Relaxed structures: K2TaNbO6

In K2TaNbO6, every K atom was replaced by Li, Na or Cs. Each began in the structure of K2TaNbO6, and the atoms and the lattice relaxed within its symmetry.

K2TaNbO6 (Pmm2), relaxed in PBE (VASP):
{"group": "Pmm2", "cell": {"a": 4.012, "b": 8.026, "c": 4.105}, "sites": [["K", "2h", 0.5, 0.2505, 0.4977], ["Nb", "1b", 0, 0.5, 0.0162], ["O", "1a", 0, 0, 0.4737], ["O", "1b", 0, 0.5, 0.4684], ["O", "1c", 0.5, 0, 0.9783], ["O", "1d", 0.5, 0.5, 0.9757], ["O", "2g", 0, 0.2501, 0.9771], ["Ta", "1a", 0, 0, 0.0077]]}

Li2TaNbO6 (Pmm2), relaxed in PBE (VASP):
{"group": "Pmm2", "cell": {"a": 3.941, "b": 7.883, "c": 4.102}, "sites": [["Li", "2h", 0.5, 0.2515, 0.7283], ["Nb", "1b", 0, 0.5, 0.9843], ["O", "1a", 0, 0, 0.4239], ["O", "1b", 0, 0.5, 0.4206], ["O", "1c", 0.5, 0, 0.9025], ["O", "1d", 0.5, 0.5, 0.9008], ["O", "2g", 0, 0.2505, 0.9017], ["Ta", "1a", 0, 0, 0.9777]]}

Na2TaNbO6 (Pmm2), unstable to distortion according to a learned potential, relaxed in PBE (VASP):
{"group": "Pmm2", "cell": {"a": 3.96, "b": 7.919, "c": 4.042}, "sites": [["Na", "2h", 0.5, 0.2512, 0.5383], ["Nb", "1b", 0, 0.5, 0.0099], ["O", "1a", 0, 0, 0.4711], ["O", "1b", 0, 0.5, 0.4683], ["O", "1c", 0.5, 0, 0.9619], ["O", "1d", 0.5, 0.5, 0.9597], ["O", "2g", 0, 0.2505, 0.9608], ["Ta", "1a", 0, 0, 0.0006]]}
